Orthorhombic TaWMo2Si8 from first principles

The starting structure is that of WSi2 (I4/mmm), with 1/2 of the W replaced by Mo and 1/4 of the W replaced by Ta in one ordered arrangement.

Method
VASP relaxed the cell in PBEsol, with PBE PAW potentials (Si, Mo_sv, Ta_pv, W_sv), a 450 eV cutoff, Gaussian smearing of 0.1 eV. A copy was also relaxed with the machine-learned potential PET-OMat-S.

Computing times, on virtual CPUs of a shared server
Method | k-points | One run
PBEsol (VASP) | 8×8×4 | 4.3 min on 1 CPU
r2SCAN+rVV10 (VASP) | 8×8×4 | 5 min on 2 CPUs
PET-OMat-S | n/a | under 1 s on 1 CPU
One run is the wall time to compute the 12-atom cell from scratch, at fixed geometry with those k-points, plus any analysis of its bands, orbitals and charges, which differs between methods.

The density of states is a broadened average over interpolated bands, and can be 20% or more from the value at the Fermi level itself.

Properties
Property | PBEsol | PET-OMat-S
Formation energy (eV/atom) | −0.531 | −0.418
Volume per atom (Å³) | 13.58 | 13.89
Bulk modulus (GPa) | 215 | 199
Density of states within 0.4 eV of E_F (states/eV per atom) | 0.24 | n/a
Shear modulus (GPa) | 166 | 152
Debye temperature from elasticity (K) | 629 | 605
Highest phonon at Γ (cm⁻¹) | 418 | 408

It has no band gap in PBEsol, and the states at the Fermi level are mainly Mo d and Ta d.

Stability
At 0 K, PBEsol finds no imaginary vibration at the zone centre.

Structure
The crystal is orthorhombic, Cmm2 (No. 35), with a = 4.546 Å, b = 7.898 Å, c = 9.081 Å. Its sites are Si 4e (0, 0.334, 0.998), 4e (0, 0.166, 0.751), 4e (0, 0.334, 0.502), 4e (0, 0.167, 0.249); Mo 2a (0, 0, 0.997), 2b (0, 1/2, 0.750); Ta 2b (0, 1/2, 1/4); W 2a (0, 0, 0.503).